Relaxed structures: Ni3GeSi2

Shear strain was applied to Ni3GeSi2 between [001] and [100]. The strain is the decrease of the right angle between them, in hundredths of a radian. Indices refer to the conventional cell of the ordered crystal (Pmm2). On the tetragonal axes of the simpler crystal in which Si and Ge aren't told apart, [001] is of the type <001> and [100] is of the type <100>. Only the atoms relaxed in the strained cells.

Ni3GeSi2 (Pmm2), relaxed in r2SCAN (VASP):
{"group": "Pmm2", "cell": {"a": 3.099, "b": 3.262, "c": 14.112}, "sites": [["Ge", "1a", 0, 0, 0.0513], ["Ge", "1a", 0, 0, 0.3879], ["Ni", "1a", 0, 0, 0.2198], ["Ni", "1a", 0, 0, 0.5567], ["Ni", "1a", 0, 0, 0.8816], ["Ni", "1d", 0.5, 0.5, 0.1149], ["Ni", "1d", 0.5, 0.5, 0.4515], ["Ni", "1d", 0.5, 0.5, 0.7798], ["Si", "1a", 0, 0, 0.7189], ["Si", "1d", 0.5, 0.5, 0.2789], ["Si", "1d", 0.5, 0.5, 0.6155], ["Si", "1d", 0.5, 0.5, 0.9432]]}

Ni3GeSi2 (Pmm2), relaxed in PBEsol (Quantum ESPRESSO):
{"group": "Pmm2", "cell": {"a": 3.082, "b": 3.25, "c": 14.14}, "sites": [["Ge", "1a", 0, 0, 0.0514], ["Ge", "1a", 0, 0, 0.388], ["Ni", "1a", 0, 0, 0.2196], ["Ni", "1a", 0, 0, 0.5564], ["Ni", "1a", 0, 0, 0.8816], ["Ni", "1d", 0.5, 0.5, 0.1152], ["Ni", "1d", 0.5, 0.5, 0.4518], ["Ni", "1d", 0.5, 0.5, 0.7798], ["Si", "1a", 0, 0, 0.7191], ["Si", "1d", 0.5, 0.5, 0.2788], ["Si", "1d", 0.5, 0.5, 0.6153], ["Si", "1d", 0.5, 0.5, 0.943]]}

Ni3GeSi2 (Pmm2), relaxed in LDA (CP2K):
{"group": "Pmm2", "cell": {"a": 3.054, "b": 3.221, "c": 13.963}, "sites": [["Ge", "1a", 0, 0, 0.0522], ["Ge", "1a", 0, 0, 0.3887], ["Ni", "1a", 0, 0, 0.2193], ["Ni", "1a", 0, 0, 0.556], ["Ni", "1a", 0, 0, 0.8816], ["Ni", "1d", 0.5, 0.5, 0.1154], ["Ni", "1d", 0.5, 0.5, 0.4518], ["Ni", "1d", 0.5, 0.5, 0.7799], ["Si", "1a", 0, 0, 0.7194], ["Si", "1d", 0.5, 0.5, 0.2784], ["Si", "1d", 0.5, 0.5, 0.6147], ["Si", "1d", 0.5, 0.5, 0.9427]]}

Ni3GeSi2 (Pmm2), +2.25% shear strain between [001] and [100], relaxed in r2SCAN (VASP):
{"group": "Pm", "cell": {"a": 3.261, "b": 3.1, "c": 14.114, "beta": 91.29}, "sites": [["Ge", "1a", 0.0016, 0, 0.0513], ["Ge", "1a", 0.9997, 0, 0.388], ["Ni", "1a", 0.0001, 0, 0.8816], ["Ni", "1a", 0.9971, 0, 0.5567], ["Ni", "1a", 0.998, 0, 0.2198], ["Ni", "1b", 0.5016, 0.5, 0.4515], ["Ni", "1b", 0.5018, 0.5, 0.7797], ["Ni", "1b", 0.5032, 0.5, 0.1148], ["Si", "1a", 0.0008, 0, 0.7189], ["Si", "1b", 0.4982, 0.5, 0.2789], ["Si", "1b", 0.4982, 0.5, 0.6155], ["Si", "1b", 0.4998, 0.5, 0.9432]]}

Ni3GeSi2 (Pmm2), +2.25% shear strain between [001] and [100], relaxed in PBEsol (Quantum ESPRESSO):
{"group": "Pm", "cell": {"a": 3.252, "b": 3.083, "c": 14.144, "beta": 91.29}, "sites": [["Ge", "1a", 0.0012, 0, 0.0514], ["Ge", "1a", 0, 0, 0.388], ["Ni", "1a", 0.9971, 0, 0.5565], ["Ni", "1a", 0.998, 0, 0.2196], ["Ni", "1a", 0.9998, 0, 0.8816], ["Ni", "1b", 0.5019, 0.5, 0.4518], ["Ni", "1b", 0.5019, 0.5, 0.7798], ["Ni", "1b", 0.5031, 0.5, 0.1152], ["Si", "1a", 0.0009, 0, 0.7191], ["Si", "1b", 0.4982, 0.5, 0.2787], ["Si", "1b", 0.4983, 0.5, 0.6153], ["Si", "1b", 0.4996, 0.5, 0.943]]}

Ni3GeSi2 (Pmm2), +2.25% shear strain between [001] and [100], relaxed in LDA (CP2K):
{"group": "Pm", "cell": {"a": 3.221, "b": 3.054, "c": 13.964, "beta": 91.29}, "sites": [["Ge", "1a", 0.0002, 0, 0.3887], ["Ge", "1a", 0.0013, 0, 0.0522], ["Ni", "1a", 0.9969, 0, 0.556], ["Ni", "1a", 0.9978, 0, 0.2193], ["Ni", "1a", 0.9996, 0, 0.8816], ["Ni", "1b", 0.502, 0.5, 0.4518], ["Ni", "1b", 0.5022, 0.5, 0.7799], ["Ni", "1b", 0.5032, 0.5, 0.1153], ["Si", "1a", 0.0011, 0, 0.7194], ["Si", "1b", 0.4981, 0.5, 0.6147], ["Si", "1b", 0.4982, 0.5, 0.2783], ["Si", "1b", 0.4995, 0.5, 0.9427]]}

Ni3GeSi2 (Pmm2), +4.5% shear strain between [001] and [100], relaxed in r2SCAN (VASP):
{"group": "Pm", "cell": {"a": 3.261, "b": 3.1, "c": 14.117, "beta": 92.58}, "sites": [["Ge", "1a", 0.0031, 0, 0.0513], ["Ge", "1a", 0.9996, 0, 0.388], ["Ni", "1a", 0.0001, 0, 0.8817], ["Ni", "1a", 0.994, 0, 0.5568], ["Ni", "1a", 0.9961, 0, 0.2199], ["Ni", "1b", 0.5033, 0.5, 0.4515], ["Ni", "1b", 0.5034, 0.5, 0.7797], ["Ni", "1b", 0.5064, 0.5, 0.1148], ["Si", "1a", 0.0014, 0, 0.719], ["Si", "1b", 0.4963, 0.5, 0.6155], ["Si", "1b", 0.4965, 0.5, 0.2788], ["Si", "1b", 0.4997, 0.5, 0.9431]]}

Ni3GeSi2 (Pmm2), +4.5% shear strain between [001] and [100], relaxed in PBEsol (Quantum ESPRESSO):
{"group": "Pm", "cell": {"a": 3.252, "b": 3.083, "c": 14.147, "beta": 92.58}, "sites": [["Ge", "1a", 0.0026, 0, 0.0515], ["Ge", "1a", 0.9999, 0, 0.3881], ["Ni", "1a", 0.9941, 0, 0.5565], ["Ni", "1a", 0.9958, 0, 0.2197], ["Ni", "1a", 0.9997, 0, 0.8816], ["Ni", "1b", 0.5038, 0.5, 0.4517], ["Ni", "1b", 0.5039, 0.5, 0.7797], ["Ni", "1b", 0.5063, 0.5, 0.1151], ["Si", "1a", 0.0016, 0, 0.7191], ["Si", "1b", 0.4965, 0.5, 0.2787], ["Si", "1b", 0.4966, 0.5, 0.6152], ["Si", "1b", 0.4994, 0.5, 0.943]]}

Ni3GeSi2 (Pmm2), +4.5% shear strain between [001] and [100], relaxed in LDA (CP2K):
{"group": "Pm", "cell": {"a": 3.222, "b": 3.054, "c": 13.967, "beta": 92.58}, "sites": [["Ge", "1a", 0.0003, 0, 0.3887], ["Ge", "1a", 0.0029, 0, 0.0522], ["Ni", "1a", 0.9937, 0, 0.5561], ["Ni", "1a", 0.9954, 0, 0.2194], ["Ni", "1a", 0.9991, 0, 0.8816], ["Ni", "1b", 0.504, 0.5, 0.4518], ["Ni", "1b", 0.5043, 0.5, 0.7799], ["Ni", "1b", 0.5066, 0.5, 0.1152], ["Si", "1a", 0.0021, 0, 0.7194], ["Si", "1b", 0.4962, 0.5, 0.6147], ["Si", "1b", 0.4962, 0.5, 0.2783], ["Si", "1b", 0.4992, 0.5, 0.9426]]}

Ni3GeSi2 (Pmm2), +6.75% shear strain between [001] and [100], relaxed in r2SCAN (VASP):
{"group": "Pm", "cell": {"a": 3.262, "b": 3.1, "c": 14.122, "beta": 93.87}, "sites": [["Ge", "1a", 0.0048, 0, 0.0514], ["Ge", "1a", 0.9995, 0, 0.3881], ["Ni", "1a", 0.0002, 0, 0.8817], ["Ni", "1a", 0.9905, 0, 0.5569], ["Ni", "1a", 0.994, 0, 0.22], ["Ni", "1b", 0.5051, 0.5, 0.7797], ["Ni", "1b", 0.5052, 0.5, 0.4513], ["Ni", "1b", 0.5102, 0.5, 0.1146], ["Si", "1a", 0.0018, 0, 0.719], ["Si", "1b", 0.4942, 0.5, 0.6154], ["Si", "1b", 0.4948, 0.5, 0.2787], ["Si", "1b", 0.4997, 0.5, 0.9431]]}

Ni3GeSi2 (Pmm2), +6.75% shear strain between [001] and [100], relaxed in PBEsol (Quantum ESPRESSO):
{"group": "Pm", "cell": {"a": 3.253, "b": 3.083, "c": 14.152, "beta": 93.87}, "sites": [["Ge", "1a", 0.004, 0, 0.0516], ["Ge", "1a", 0.9996, 0, 0.3882], ["Ni", "1a", 0.9909, 0, 0.5567], ["Ni", "1a", 0.9934, 0, 0.2198], ["Ni", "1a", 0.9995, 0, 0.8817], ["Ni", "1b", 0.5057, 0.5, 0.4516], ["Ni", "1b", 0.5059, 0.5, 0.7797], ["Ni", "1b", 0.5099, 0.5, 0.1149], ["Si", "1a", 0.0023, 0, 0.7192], ["Si", "1b", 0.4946, 0.5, 0.2786], ["Si", "1b", 0.4948, 0.5, 0.6152], ["Si", "1b", 0.4993, 0.5, 0.9429]]}

Ni3GeSi2 (Pmm2), +6.75% shear strain between [001] and [100], relaxed in LDA (CP2K):
{"group": "Pm", "cell": {"a": 3.223, "b": 3.054, "c": 13.972, "beta": 93.87}, "sites": [["Ge", "1a", 0.0002, 0, 0.3888], ["Ge", "1a", 0.0046, 0, 0.0523], ["Ni", "1a", 0.9902, 0, 0.5562], ["Ni", "1a", 0.9926, 0, 0.2196], ["Ni", "1a", 0.9987, 0, 0.8816], ["Ni", "1b", 0.5061, 0.5, 0.4516], ["Ni", "1b", 0.5066, 0.5, 0.7798], ["Ni", "1b", 0.5103, 0.5, 0.1151], ["Si", "1a", 0.003, 0, 0.7195], ["Si", "1b", 0.4942, 0.5, 0.6146], ["Si", "1b", 0.4943, 0.5, 0.2782], ["Si", "1b", 0.4991, 0.5, 0.9426]]}
